Relaxed structures: GdC2

In GdC2, every Gd atom was replaced by Sr, Ba, La or Lu. Each began in the structure of GdC2, and the atoms and the lattice relaxed within its symmetry.

SrC2 (C2/c), relaxed in PBEsol:
{"group": "C2/c", "cell": {"a": 6.953, "b": 4.372, "c": 7.728, "beta": 107.65}, "sites": [["C", "8f", 0.2237, 0.3536, 0.941], ["Sr", "4e", 0, 0.1748, 0.25]]}

BaC2 (C2/c), relaxed in PBEsol:
{"group": "C2/c", "cell": {"a": 7.569, "b": 4.691, "c": 8.175, "beta": 111.24}, "sites": [["Ba", "4e", 0, 0.1916, 0.75], ["C", "8f", 0.2468, 0.3483, 0.4463]]}

BaC2 (C2/c), relaxed in HSE12s:
{"group": "C2/c", "cell": {"a": 7.539, "b": 4.786, "c": 8.097, "beta": 108.19}, "sites": [["Ba", "4e", 0, 0.1891, 0.25], ["C", "8f", 0.2292, 0.3507, 0.9488]]}

LaC2 (C2/c), relaxed in PBEsol:
{"group": "C2/c", "cell": {"a": 6.742, "b": 4.356, "c": 7.024, "beta": 105.31}, "sites": [["C", "8f", 0.2047, 0.3663, 0.9499], ["La", "4e", 0, 0.1906, 0.25]]}

LaC2 (C2/c), relaxed in r2SCAN:
{"group": "C2/c", "cell": {"a": 6.87, "b": 4.394, "c": 7.119, "beta": 105.25}, "sites": [["C", "8f", 0.2054, 0.3636, 0.9501], ["La", "4e", 0, 0.197, 0.25]]}

LaC2 (C2/c), relaxed in HSE06:
{"group": "C2/c", "cell": {"a": 6.848, "b": 4.381, "c": 7.084, "beta": 105.13}, "sites": [["C", "8f", 0.205, 0.3634, 0.9505], ["La", "4e", 0, 0.1978, 0.25]]}

LaC2 (C2/c), relaxed in HSE12s:
{"group": "C2/c", "cell": {"a": 6.858, "b": 4.377, "c": 7.097, "beta": 105.16}, "sites": [["C", "8f", 0.2051, 0.3627, 0.9506], ["La", "4e", 0, 0.1981, 0.25]]}

LuC2 (C2/c), relaxed in PBEsol:
{"group": "C2/c", "cell": {"a": 6.005, "b": 3.932, "c": 6.522, "beta": 104.18}, "sites": [["C", "8f", 0.1993, 0.3771, 0.9436], ["Lu", "4e", 0, 0.1824, 0.25]]}

LuC2 (C2/c), relaxed in r2SCAN:
{"group": "C2/c", "cell": {"a": 6.112, "b": 3.95, "c": 6.598, "beta": 103.98}, "sites": [["C", "8f", 0.2006, 0.374, 0.943], ["Lu", "4e", 0, 0.1902, 0.25]]}

LuC2 (C2/c), relaxed in HSE06:
{"group": "C2/c", "cell": {"a": 6.142, "b": 3.966, "c": 6.61, "beta": 103.96}, "sites": [["C", "8f", 0.2002, 0.3728, 0.944], ["Lu", "4e", 0, 0.1911, 0.25]]}

LuC2 (C2/c), relaxed in HSE12s:
{"group": "C2/c", "cell": {"a": 6.16, "b": 3.971, "c": 6.609, "beta": 104.0}, "sites": [["C", "8f", 0.2004, 0.372, 0.9443], ["Lu", "4e", 0, 0.1923, 0.25]]}

LuC2 (C2/c), held on the lattice of GdC2, relaxed in PBEsol:
{"group": "C2/c", "cell": {"a": 6.303, "b": 4.108, "c": 6.731, "beta": 104.84}, "sites": [["C", "8f", 0.2021, 0.3707, 0.9431], ["Lu", "4e", 0, 0.2082, 0.25]]}

LuC2 (C2/c), held on the lattice of GdC2, relaxed in r2SCAN:
{"group": "C2/c", "cell": {"a": 6.423, "b": 4.155, "c": 6.807, "beta": 104.84}, "sites": [["C", "8f", 0.2029, 0.3673, 0.943], ["Lu", "4e", 0, 0.2191, 0.25]]}

LuC2 (C2/c), held on the lattice of GdC2, relaxed in HSE06:
{"group": "C2/c", "cell": {"a": 6.429, "b": 4.156, "c": 6.793, "beta": 104.77}, "sites": [["C", "8f", 0.2023, 0.367, 0.944], ["Lu", "4e", 0, 0.2169, 0.25]]}

LuC2 (C2/c), held on the lattice of GdC2, relaxed in HSE12s:
{"group": "C2/c", "cell": {"a": 6.447, "b": 4.154, "c": 6.805, "beta": 104.79}, "sites": [["C", "8f", 0.2023, 0.3661, 0.9442], ["Lu", "4e", 0, 0.2176, 0.25]]}
